Relaxed structures: Sc2TeS

In Sc2TeS, every Sc atom was replaced by Ga, In or Lu. Each began in the structure of Sc2TeS, and the atoms and the lattice relaxed within its symmetry.

Sc2TeS (R3m), relaxed in LDA (Quantum ESPRESSO):
{"group": "R3m", "cell": {"a": 3.715, "c": 19.789}, "sites": [["S", "3a", 0, 0, 0.3994], ["Sc", "3a", 0, 0, 0.0001], ["Sc", "3a", 0, 0, 0.8027], ["Te", "3a", 0, 0, 0.569]]}

Sc2TeS (R3m), relaxed in r2SCAN+D3(BJ)-ATM (our DFT code):
{"group": "R3m", "cell": {"a": 3.788, "c": 20.088}, "sites": [["S", "3a", 0, 0, 0.6012], ["Sc", "3a", 0, 0, 0], ["Sc", "3a", 0, 0, 0.1969], ["Te", "3a", 0, 0, 0.4307]]}

Ga2TeS (R3m), relaxed in r2SCAN (our DFT code):
{"group": "R3m", "cell": {"a": 3.867, "c": 20.477}, "sites": [["Ga", "3a", 0, 0, 0.8154], ["Ga", "3a", 0, 0, 0.9954], ["S", "3a", 0, 0, 0.3888], ["Te", "3a", 0, 0, 0.5717]]}

Ga2TeS (R3m), relaxed in r2SCAN+D3(BJ)-ATM (our DFT code):
{"group": "R3m", "cell": {"a": 3.842, "c": 20.316}, "sites": [["Ga", "3a", 0, 0, 0.8138], ["Ga", "3a", 0, 0, 0.995], ["S", "3a", 0, 0, 0.3905], ["Te", "3a", 0, 0, 0.5719]]}

In2TeS (R3m), relaxed in PBEsol (our DFT code):
{"group": "R3m", "cell": {"a": 4.065, "c": 21.556}, "sites": [["In", "3a", 0, 0, 0.8103], ["In", "3a", 0, 0, 0.9936], ["S", "3a", 0, 0, 0.3932], ["Te", "3a", 0, 0, 0.5742]]}

In2TeS (R3m), relaxed in LDA (Quantum ESPRESSO):
{"group": "R3m", "cell": {"a": 4.016, "c": 21.309}, "sites": [["In", "3a", 0, 0, 0.8101], ["In", "3a", 0, 0, 0.9936], ["S", "3a", 0, 0, 0.3942], ["Te", "3a", 0, 0, 0.5732]]}

In2TeS (R3m), relaxed in r2SCAN+D3(BJ)-ATM (our DFT code):
{"group": "R3m", "cell": {"a": 4.089, "c": 21.871}, "sites": [["In", "3a", 0, 0, 0.8111], ["In", "3a", 0, 0, 0.9933], ["S", "3a", 0, 0, 0.3905], ["Te", "3a", 0, 0, 0.5763]]}

Lu2TeS (R3m), relaxed in BEEF-vdW (VASP):
{"group": "R3m", "cell": {"a": 3.935, "c": 21.05}, "sites": [["Lu", "3a", 0, 0, 0.0006], ["Lu", "3a", 0, 0, 0.196], ["S", "3a", 0, 0, 0.6015], ["Te", "3a", 0, 0, 0.4307]]}

Lu2TeS (R3m), relaxed in r2SCAN+D3(BJ)-ATM (our DFT code):
{"group": "R3m", "cell": {"a": 3.895, "c": 20.747}, "sites": [["Lu", "3a", 0, 0, 0.8039], ["Lu", "3a", 0, 0, 0.9994], ["S", "3a", 0, 0, 0.3986], ["Te", "3a", 0, 0, 0.5693]]}

Lu2TeS (R3m), held on the lattice of Sc2TeS, relaxed in r2SCAN (our DFT code):
{"group": "R3m", "cell": {"a": 3.809, "c": 20.167}, "sites": [["Lu", "3a", 0, 0, 0.0008], ["Lu", "3a", 0, 0, 0.196], ["S", "3a", 0, 0, 0.6011], ["Te", "3a", 0, 0, 0.431]]}

Lu2TeS (R3m), held on the lattice of Sc2TeS, relaxed in PBEsol (our DFT code):
{"group": "R3m", "cell": {"a": 3.749, "c": 19.981}, "sites": [["Lu", "3a", 0, 0, 0.8039], ["Lu", "3a", 0, 0, 0.999], ["S", "3a", 0, 0, 0.3996], ["Te", "3a", 0, 0, 0.5687]]}

Lu2TeS (R3m), held on the lattice of Sc2TeS, relaxed in r2SCAN+D3(BJ)-ATM (our DFT code):
{"group": "R3m", "cell": {"a": 3.788, "c": 20.084}, "sites": [["Lu", "3a", 0, 0, 0.804], ["Lu", "3a", 0, 0, 0.9992], ["S", "3a", 0, 0, 0.399], ["Te", "3a", 0, 0, 0.569]]}
